Relaxed structures: CaTiO3

Biaxial strain was applied to CaTiO3 in the (001) plane. Positive strain is tensile. The atoms and the rest of the lattice relaxed, so that the only stress is the imposed one.

CaTiO3 (Pnma), -1% biaxial strain in the (001) plane, relaxed in r2SCAN (VASP):
{"group": "Pnma", "cell": {"a": 5.406, "b": 7.563, "c": 5.417}, "sites": [["Ca", "4c", 0.038, 0.75, 0.9931], ["O", "4c", 0.0176, 0.25, 0.5779], ["O", "8d", 0.2119, 0.0405, 0.212], ["Ti", "4b", 0, 0, 0.5]]}

CaTiO3 (Pnma), -1% biaxial strain in the (001) plane, relaxed in PBEsol (Quantum ESPRESSO):
{"group": "Pnma", "cell": {"a": 5.386, "b": 7.519, "c": 5.38}, "sites": [["Ca", "4c", 0.0409, 0.75, 0.992], ["O", "4c", 0.0194, 0.25, 0.5817], ["O", "8d", 0.2105, 0.0426, 0.2107], ["Ti", "4b", 0, 0, 0.5]]}

CaTiO3 (Pnma), +1% biaxial strain in the (001) plane, relaxed in r2SCAN (VASP):
{"group": "Pnma", "cell": {"a": 5.516, "b": 7.716, "c": 5.334}, "sites": [["Ca", "4c", 0.0448, 0.75, 0.9897], ["O", "4c", 0.019, 0.25, 0.5736], ["O", "8d", 0.2093, 0.0389, 0.2081], ["Ti", "4b", 0, 0, 0.5]]}

CaTiO3 (Pnma), +1% biaxial strain in the (001) plane, relaxed in PBEsol (Quantum ESPRESSO):
{"group": "Pnma", "cell": {"a": 5.495, "b": 7.671, "c": 5.296}, "sites": [["Ca", "4c", 0.0477, 0.75, 0.9889], ["O", "4c", 0.0206, 0.25, 0.5771], ["O", "8d", 0.2081, 0.0409, 0.2068], ["Ti", "4b", 0, 0, 0.5]]}

CaTiO3 (Pnma), +2% biaxial strain in the (001) plane, relaxed in r2SCAN (VASP):
{"group": "Pnma", "cell": {"a": 5.57, "b": 7.792, "c": 5.293}, "sites": [["Ca", "4c", 0.0481, 0.75, 0.988], ["O", "4c", 0.0195, 0.25, 0.5717], ["O", "8d", 0.2085, 0.0383, 0.2066], ["Ti", "4b", 0, 0, 0.5]]}

CaTiO3 (Pnma), +2% biaxial strain in the (001) plane, relaxed in PBEsol (Quantum ESPRESSO):
{"group": "Pnma", "cell": {"a": 5.549, "b": 7.747, "c": 5.255}, "sites": [["Ca", "4c", 0.051, 0.75, 0.9872], ["O", "4c", 0.0208, 0.25, 0.5752], ["O", "8d", 0.2075, 0.0403, 0.2054], ["Ti", "4b", 0, 0, 0.5]]}

CaTiO3 (Pnma), +2% biaxial strain in the (001) plane, other dimensions held, relaxed in r2SCAN (VASP):
{"group": "Pnma", "cell": {"a": 5.57, "b": 7.792, "c": 5.376}, "sites": [["Ca", "4c", 0.0446, 0.75, 0.9896], ["O", "4c", 0.019, 0.25, 0.5719], ["O", "8d", 0.2108, 0.0382, 0.2099], ["Ti", "4b", 0, 0, 0.5]]}

CaTiO3 (Pnma), +2% biaxial strain in the (001) plane, other dimensions held, relaxed in PBEsol (Quantum ESPRESSO):
{"group": "Pnma", "cell": {"a": 5.549, "b": 7.747, "c": 5.338}, "sites": [["Ca", "4c", 0.0475, 0.75, 0.9888], ["O", "4c", 0.0205, 0.25, 0.5753], ["O", "8d", 0.2097, 0.0401, 0.2087], ["Ti", "4b", 0, 0, 0.5]]}
